Relaxed structures: MgZnGe2O6

In MgZnGe2O6, one Mg atom in 4 was replaced by Li or Cd. All runs used one cell of 40 atoms, in which the atoms and the lattice relaxed.

Li substituting for Mg in MgZnGe2O6 (R3), 1 in 4, spin-polarized, relaxed in PBE (VASP):
{"group": "R3", "cell": {"a": 10.041, "c": 14.005}, "sites": [["Ge", "3a", 0, 0, 0.1549], ["Ge", "3a", 0, 0, 0.8419], ["Ge", "9b", 0.0005, 0.4991, 0.1565], ["Ge", "9b", 0.1667, 0.3336, 0.1807], ["Li", "3a", 0, 0, 0.6303], ["Mg", "9b", 0.0012, 0.5007, 0.6419], ["O", "9b", 0.0081, 0.6862, 0.5768], ["O", "9b", 0.0094, 0.1887, 0.5751], ["O", "9b", 0.0103, 0.1576, 0.242], ["O", "9b", 0.0209, 0.8456, 0.0887], ["O", "9b", 0.0235, 0.3473, 0.0871], ["O", "9b", 0.152, 0.6754, 0.0889], ["O", "9b", 0.1615, 0.1443, 0.757], ["O", "9b", 0.1734, 0.0171, 0.9082], ["Zn", "3a", 0, 0, 0.3685], ["Zn", "9b", 0.0083, 0.504, 0.3652]]}

Cd substituting for Mg in MgZnGe2O6 (R3), 1 in 4, relaxed in PBE (VASP):
{"group": "R3", "cell": {"a": 10.112, "c": 14.184}, "sites": [["Cd", "3a", 0, 0, 0.6333], ["Ge", "3a", 0, 0, 0.1563], ["Ge", "3a", 0, 0, 0.8483], ["Ge", "9b", 0.0033, 0.5016, 0.8436], ["Ge", "9b", 0.1673, 0.335, 0.4899], ["Mg", "9b", 0.1666, 0.3338, 0.9727], ["O", "9b", 0.0058, 0.687, 0.5753], ["O", "9b", 0.0078, 0.201, 0.5737], ["O", "9b", 0.0091, 0.1563, 0.2394], ["O", "9b", 0.0235, 0.3492, 0.086], ["O", "9b", 0.0251, 0.8502, 0.0873], ["O", "9b", 0.1523, 0.6749, 0.0896], ["O", "9b", 0.1601, 0.1486, 0.7603], ["O", "9b", 0.1734, 0.0189, 0.9092], ["Zn", "3a", 0, 0, 0.3693], ["Zn", "9b", 0.1675, 0.3359, 0.7038]]}
